Relaxed structures: CdTe

One point defect at a time was put into CdTe: Te vacancy; Cd-on-Te antisite; Te-on-Cd antisite. The perfect cell has 36 atoms. Its lattice was held, and the atoms relaxed.

A neutral Te vacancy in CdTe (P63mc), 36-atom cell, relaxed in PBE (VASP):
{"group": "R3m", "cell": {"a": 14.027, "c": 22.996}, "sites": [["Cd", "3a", 0, 0, 0.2449], ["Cd", "3a", 0, 0, 0.6185], ["Cd", "3a", 0, 0, 0.9438], ["Cd", "9b", 0.0816, 0.1631, 0.4464], ["Cd", "9b", 0.1054, 0.5527, 0.7727], ["Cd", "9b", 0.1065, 0.5533, 0.4451], ["Cd", "18c", 0.001, 0.3336, 0.6142], ["Te", "3a", 0, 0, 0.0696], ["Te", "3a", 0, 0, 0.7417], ["Te", "9b", 0.1047, 0.5524, 0.8999], ["Te", "9b", 0.1092, 0.2183, 0.5711], ["Te", "9b", 0.1094, 0.5547, 0.5704], ["Te", "18c", 0.0065, 0.3238, 0.4052]]}

A neutral Cd-on-Te antisite in CdTe (P63mc), 36-atom cell, spin-polarized, relaxed in PBE (VASP):
{"group": "R3m", "cell": {"a": 14.027, "c": 22.996}, "sites": [["Cd", "3a", 0, 0, 0.2546], ["Cd", "3a", 0, 0, 0.4088], ["Cd", "3a", 0, 0, 0.612], ["Cd", "3a", 0, 0, 0.9468], ["Cd", "9b", 0.1082, 0.5541, 0.1089], ["Cd", "9b", 0.1104, 0.5552, 0.7793], ["Cd", "9b", 0.1107, 0.2214, 0.7785], ["Cd", "18c", 0.0056, 0.336, 0.6125], ["Te", "3a", 0, 0, 0.0721], ["Te", "3a", 0, 0, 0.7364], ["Te", "9b", 0.1053, 0.5527, 0.905], ["Te", "9b", 0.1103, 0.2205, 0.9032], ["Te", "9b", 0.1107, 0.2214, 0.5684], ["Te", "18c", 0.0026, 0.3345, 0.7367]]}

A neutral Te-on-Cd antisite in CdTe (P63mc), 36-atom cell, relaxed in PBE (VASP):
{"group": "R3m", "cell": {"a": 14.027, "c": 22.996}, "sites": [["Cd", "3a", 0, 0, 0.6155], ["Cd", "3a", 0, 0, 0.9457], ["Cd", "9b", 0.1052, 0.2104, 0.4491], ["Cd", "9b", 0.1071, 0.5536, 0.7726], ["Cd", "9b", 0.1096, 0.5548, 0.4453], ["Cd", "18c", 0.0046, 0.3363, 0.615], ["Te", "3a", 0, 0, 0.0695], ["Te", "3a", 0, 0, 0.2392], ["Te", "3a", 0, 0, 0.4013], ["Te", "3a", 0, 0, 0.7398], ["Te", "9b", 0.0915, 0.5457, 0.8976], ["Te", "9b", 0.1107, 0.5554, 0.5704], ["Te", "9b", 0.1109, 0.2217, 0.5733], ["Te", "18c", 0.0005, 0.3382, 0.0715]]}
